Relaxed structures: C5H4N2O3S2

In C5H4N2O3S2, every S atom was replaced by Se or Te. Each began in the structure of C5H4N2O3S2, and the atoms and the lattice relaxed within its symmetry.

C5H4N2O3S2 (P-1), relaxed in HSE06+D3(BJ):
{"group": "P-1", "cell": {"a": 5.797, "b": 7.361, "c": 9.063, "alpha": 104.23, "beta": 99.51, "gamma": 104.76}, "sites": [["C", "2i", 0.0035, 0.269, 0.6413], ["C", "2i", 0.0143, 0.5379, 0.2658], ["C", "2i", 0.1088, 0.654, 0.7562], ["C", "2i", 0.2285, 0.3396, 0.0828], ["C", "2i", 0.323, 0.7423, 0.6965], ["H", "2i", 0.1729, 0.1338, 0.4924], ["H", "2i", 0.2842, 0.3959, 0.5565], ["H", "2i", 0.3736, 0.0272, 0.8355], ["H", "2i", 0.4317, 0.0001, 0.2884], ["N", "2i", 0.1683, 0.2662, 0.558], ["N", "2i", 0.4242, 0.9374, 0.7521], ["O", "2i", 0.1463, 0.8822, 0.3533], ["O", "2i", 0.3556, 0.2871, 0.9985], ["O", "2i", 0.402, 0.6417, 0.6001], ["S", "2i", 0.0005, 0.8247, 0.8683], ["S", "2i", 0.2532, 0.5845, 0.174]]}

C5H4N2O3Se2 (P-1), relaxed in r2SCAN+D3(BJ):
{"group": "P-1", "cell": {"a": 5.9, "b": 7.464, "c": 9.273, "alpha": 103.35, "beta": 99.73, "gamma": 104.83}, "sites": [["C", "2i", 0.0058, 0.2686, 0.6366], ["C", "2i", 0.0106, 0.5419, 0.2738], ["C", "2i", 0.1097, 0.6467, 0.7447], ["C", "2i", 0.2417, 0.3406, 0.0832], ["C", "2i", 0.3197, 0.731, 0.6845], ["H", "2i", 0.17, 0.1325, 0.4929], ["H", "2i", 0.2817, 0.3902, 0.5501], ["H", "2i", 0.3927, 0.0096, 0.8288], ["H", "2i", 0.4308, 0.0175, 0.3013], ["N", "2i", 0.1682, 0.2638, 0.5552], ["N", "2i", 0.4293, 0.9229, 0.7407], ["O", "2i", 0.1436, 0.8817, 0.3583], ["O", "2i", 0.3643, 0.2886, 0.0004], ["O", "2i", 0.3911, 0.6331, 0.586], ["Se", "2i", 0.0061, 0.1636, 0.1449], ["Se", "2i", 0.2667, 0.6027, 0.1777]]}

C5H4N2O3Se2 (P-1), relaxed in rVV10:
{"group": "P-1", "cell": {"a": 5.99, "b": 7.518, "c": 9.173, "alpha": 103.42, "beta": 99.45, "gamma": 105.32}, "sites": [["C", "2i", 0.0085, 0.2686, 0.6395], ["C", "2i", 0.0096, 0.5419, 0.2725], ["C", "2i", 0.1095, 0.6467, 0.7442], ["C", "2i", 0.2447, 0.3392, 0.0815], ["C", "2i", 0.3203, 0.7312, 0.6848], ["H", "2i", 0.1748, 0.1302, 0.4963], ["H", "2i", 0.2873, 0.3887, 0.5526], ["H", "2i", 0.3957, 0.0104, 0.8334], ["H", "2i", 0.4276, 0.0158, 0.2992], ["N", "2i", 0.1744, 0.2625, 0.5598], ["N", "2i", 0.4323, 0.9237, 0.7434], ["O", "2i", 0.1436, 0.8831, 0.3567], ["O", "2i", 0.3672, 0.2861, 0.9975], ["O", "2i", 0.3915, 0.633, 0.5841], ["Se", "2i", 0.011, 0.1611, 0.1485], ["Se", "2i", 0.2686, 0.6041, 0.1752]]}

C5H4N2O3Se2 (P-1), relaxed in r2SCAN+D3(BJ)-ATM:
{"group": "P-1", "cell": {"a": 5.912, "b": 7.481, "c": 9.334, "alpha": 103.54, "beta": 99.39, "gamma": 104.91}, "sites": [["C", "2i", 0.0055, 0.2688, 0.6365], ["C", "2i", 0.011, 0.5419, 0.2742], ["C", "2i", 0.109, 0.6465, 0.7442], ["C", "2i", 0.2422, 0.3407, 0.084], ["C", "2i", 0.3189, 0.7306, 0.6841], ["H", "2i", 0.1692, 0.133, 0.4927], ["H", "2i", 0.2803, 0.3903, 0.5495], ["H", "2i", 0.393, 0.0083, 0.8288], ["H", "2i", 0.4312, 0.0185, 0.3013], ["N", "2i", 0.1673, 0.2641, 0.5547], ["N", "2i", 0.429, 0.9221, 0.7406], ["O", "2i", 0.1431, 0.8812, 0.3581], ["O", "2i", 0.3649, 0.2887, 0.0016], ["O", "2i", 0.3895, 0.6328, 0.5854], ["Se", "2i", 0.0066, 0.1639, 0.1455], ["Se", "2i", 0.2665, 0.6025, 0.178]]}

C5H4N2O3Se2 (P-1), relaxed in HSE06+D3(BJ):
{"group": "P-1", "cell": {"a": 5.936, "b": 7.466, "c": 9.304, "alpha": 103.95, "beta": 98.63, "gamma": 105.28}, "sites": [["C", "2i", 0.0068, 0.2679, 0.6382], ["C", "2i", 0.0108, 0.5419, 0.2725], ["C", "2i", 0.1084, 0.6463, 0.7454], ["C", "2i", 0.2412, 0.3398, 0.0831], ["C", "2i", 0.3196, 0.7305, 0.6856], ["H", "2i", 0.1713, 0.1323, 0.4939], ["H", "2i", 0.281, 0.3904, 0.5512], ["H", "2i", 0.394, 0.0073, 0.8334], ["H", "2i", 0.4288, 0.0178, 0.2971], ["N", "2i", 0.169, 0.2635, 0.5569], ["N", "2i", 0.4311, 0.9216, 0.7445], ["O", "2i", 0.1419, 0.8815, 0.356], ["O", "2i", 0.3635, 0.2871, 0.0005], ["O", "2i", 0.3884, 0.6327, 0.5859], ["Se", "2i", 0.0076, 0.1637, 0.1453], ["Se", "2i", 0.266, 0.6019, 0.176]]}

C5H4N2O3Te2 (P-1), relaxed in r2SCAN+D3(BJ):
{"group": "P-1", "cell": {"a": 6.295, "b": 8.158, "c": 9.908, "alpha": 67.76, "beta": 85.0, "gamma": 68.94}, "sites": [["C", "2i", 0.1192, 0.6303, 0.0949], ["C", "2i", 0.2463, 0.7443, 0.6341], ["C", "2i", 0.3507, 0.305, 0.6753], ["C", "2i", 0.4363, 0.5673, 0.719], ["C", "2i", 0.479, 0.3849, 0.7387], ["H", "2i", 0.0134, 0.1329, 0.519], ["H", "2i", 0.1373, 0.6227, 0.5218], ["H", "2i", 0.2849, 0.0627, 0.7197], ["H", "2i", 0.3831, 0.0802, 0.8696], ["N", "2i", 0.1119, 0.7437, 0.5393], ["N", "2i", 0.3547, 0.1299, 0.7604], ["O", "2i", 0.0551, 0.3205, 0.9747], ["O", "2i", 0.2253, 0.8923, 0.6541], ["O", "2i", 0.2611, 0.3846, 0.5506], ["Te", "2i", 0.2188, 0.8287, 0.1472], ["Te", "2i", 0.3568, 0.3479, 0.1862]]}

C5H4N2O3Te2 (P-1), relaxed in r2SCAN+D3(BJ)-ATM:
{"group": "P-1", "cell": {"a": 6.328, "b": 8.164, "c": 9.96, "alpha": 67.59, "beta": 85.49, "gamma": 69.22}, "sites": [["C", "2i", 0.1195, 0.6289, 0.0962], ["C", "2i", 0.2455, 0.7446, 0.635], ["C", "2i", 0.3506, 0.3063, 0.6748], ["C", "2i", 0.4356, 0.568, 0.7195], ["C", "2i", 0.4787, 0.3858, 0.7385], ["H", "2i", 0.0128, 0.1326, 0.5188], ["H", "2i", 0.1388, 0.6238, 0.5215], ["H", "2i", 0.2829, 0.0645, 0.7195], ["H", "2i", 0.381, 0.0823, 0.8689], ["N", "2i", 0.1121, 0.7441, 0.5397], ["N", "2i", 0.3525, 0.1319, 0.7601], ["O", "2i", 0.0551, 0.3225, 0.9723], ["O", "2i", 0.2233, 0.8919, 0.6557], ["O", "2i", 0.2631, 0.3858, 0.5498], ["Te", "2i", 0.2199, 0.8275, 0.1476], ["Te", "2i", 0.3583, 0.3474, 0.1854]]}

C5H4N2O3Te2 (P-1), relaxed in HSE06+D3(BJ):
{"group": "P-1", "cell": {"a": 6.269, "b": 8.139, "c": 9.781, "alpha": 68.2, "beta": 84.67, "gamma": 68.29}, "sites": [["C", "2i", 0.1233, 0.634, 0.0887], ["C", "2i", 0.2453, 0.7446, 0.6354], ["C", "2i", 0.3518, 0.3043, 0.6763], ["C", "2i", 0.4356, 0.5663, 0.7217], ["C", "2i", 0.4791, 0.3843, 0.7408], ["H", "2i", 0.0163, 0.1328, 0.5176], ["H", "2i", 0.1338, 0.6214, 0.525], ["H", "2i", 0.29, 0.0612, 0.72], ["H", "2i", 0.3861, 0.0804, 0.8712], ["N", "2i", 0.1088, 0.7433, 0.5419], ["N", "2i", 0.3584, 0.1294, 0.7612], ["O", "2i", 0.0487, 0.315, 0.9842], ["O", "2i", 0.2273, 0.8928, 0.6538], ["O", "2i", 0.2618, 0.3838, 0.5516], ["Te", "2i", 0.2181, 0.8297, 0.1451], ["Te", "2i", 0.3566, 0.3508, 0.1826]]}

C5H4N2O3Se2 (P-1), held on the lattice of C5H4N2O3S2, relaxed in r2SCAN+D3(BJ):
{"group": "P-1", "cell": {"a": 5.775, "b": 7.35, "c": 8.943, "alpha": 103.46, "beta": 100.79, "gamma": 104.45}, "sites": [["C", "2i", 0.0079, 0.5406, 0.2719], ["C", "2i", 0.0102, 0.2679, 0.6373], ["C", "2i", 0.1126, 0.6501, 0.7461], ["C", "2i", 0.2426, 0.3362, 0.0787], ["C", "2i", 0.3245, 0.7359, 0.685], ["H", "2i", 0.1776, 0.1277, 0.4913], ["H", "2i", 0.2918, 0.3897, 0.5505], ["H", "2i", 0.393, 0.0201, 0.8316], ["H", "2i", 0.4268, 0.0082, 0.3017], ["N", "2i", 0.1768, 0.2619, 0.5558], ["N", "2i", 0.4319, 0.9312, 0.7417], ["O", "2i", 0.1439, 0.8843, 0.3592], ["O", "2i", 0.3668, 0.2826, 0.9928], ["O", "2i", 0.3994, 0.6359, 0.5849], ["Se", "2i", 0.0085, 0.158, 0.144], ["Se", "2i", 0.2685, 0.6015, 0.1751]]}

C5H4N2O3Se2 (P-1), held on the lattice of C5H4N2O3S2, relaxed in r2SCAN+D3(BJ)-ATM:
{"group": "P-1", "cell": {"a": 5.788, "b": 7.368, "c": 8.992, "alpha": 103.64, "beta": 100.51, "gamma": 104.53}, "sites": [["C", "2i", 0.0082, 0.5406, 0.2721], ["C", "2i", 0.01, 0.2681, 0.6372], ["C", "2i", 0.112, 0.6499, 0.7457], ["C", "2i", 0.243, 0.3363, 0.0793], ["C", "2i", 0.3239, 0.7354, 0.6848], ["H", "2i", 0.1768, 0.1281, 0.4912], ["H", "2i", 0.2906, 0.3897, 0.5501], ["H", "2i", 0.3931, 0.019, 0.8316], ["H", "2i", 0.427, 0.0092, 0.3014], ["N", "2i", 0.1759, 0.2621, 0.5554], ["N", "2i", 0.4317, 0.9303, 0.7418], ["O", "2i", 0.1433, 0.8839, 0.3588], ["O", "2i", 0.3672, 0.2828, 0.9938], ["O", "2i", 0.3983, 0.6355, 0.5847], ["Se", "2i", 0.009, 0.1584, 0.1445], ["Se", "2i", 0.2682, 0.6014, 0.1752]]}

C5H4N2O3Se2 (P-1), held on the lattice of C5H4N2O3S2, relaxed in HSE06+D3(BJ):
{"group": "P-1", "cell": {"a": 5.822, "b": 7.392, "c": 9.011, "alpha": 104.33, "beta": 99.51, "gamma": 105.08}, "sites": [["C", "2i", 0.0083, 0.5406, 0.2709], ["C", "2i", 0.0106, 0.2674, 0.6385], ["C", "2i", 0.111, 0.6491, 0.7463], ["C", "2i", 0.2426, 0.3359, 0.0795], ["C", "2i", 0.3242, 0.7344, 0.6858], ["H", "2i", 0.1771, 0.1277, 0.4915], ["H", "2i", 0.2898, 0.3894, 0.5508], ["H", "2i", 0.3941, 0.017, 0.8353], ["H", "2i", 0.4247, 0.01, 0.2976], ["N", "2i", 0.1759, 0.2615, 0.5565], ["N", "2i", 0.4337, 0.9286, 0.7451], ["O", "2i", 0.1418, 0.8835, 0.3566], ["O", "2i", 0.3667, 0.2818, 0.9944], ["O", "2i", 0.3965, 0.6343, 0.5849], ["Se", "2i", 0.01, 0.1595, 0.1449], ["Se", "2i", 0.267, 0.6007, 0.1733]]}
